Relaxed structures: LaTiP2

In LaTiP2, every Ti atom was replaced by Sc, Mn or Zr. Each began in the structure of LaTiP2, and the atoms and the lattice relaxed within its symmetry.

LaScP2 (R-3m), relaxed in r2SCAN (VASP):
{"group": "R-3m", "cell": {"a": 4.038, "c": 19.668}, "sites": [["La", "3a", 0, 0, 0], ["P", "6c", 0, 0, 0.2404], ["Sc", "3b", 0, 0, 0.5]]}

LaMnP2 (R-3m), spin-polarized, relaxed in PBEsol (VASP):
{"group": "R-3m", "cell": {"a": 3.792, "c": 17.044}, "sites": [["La", "3a", 0, 0, 0], ["Mn", "3b", 0, 0, 0.5], ["P", "6c", 0, 0, 0.2232]]}

LaZrP2 (R-3m), relaxed in PBEsol (VASP):
{"group": "R-3m", "cell": {"a": 3.899, "c": 19.703}, "sites": [["La", "3a", 0, 0, 0], ["P", "6c", 0, 0, 0.2397], ["Zr", "3b", 0, 0, 0.5]]}

LaMnP2 (R-3m), held on the lattice of LaTiP2, spin-polarized, relaxed in r2SCAN (VASP):
{"group": "R-3m", "cell": {"a": 3.854, "c": 19.297}, "sites": [["La", "3a", 0, 0, 0], ["Mn", "3b", 0, 0, 0.5], ["P", "6c", 0, 0, 0.2325]]}

LaMnP2 (R-3m), held on the lattice of LaTiP2, spin-polarized, relaxed in PBEsol (VASP):
{"group": "R-3m", "cell": {"a": 3.8, "c": 19.085}, "sites": [["La", "3a", 0, 0, 0], ["Mn", "3b", 0, 0, 0.5], ["P", "6c", 0, 0, 0.2252]]}
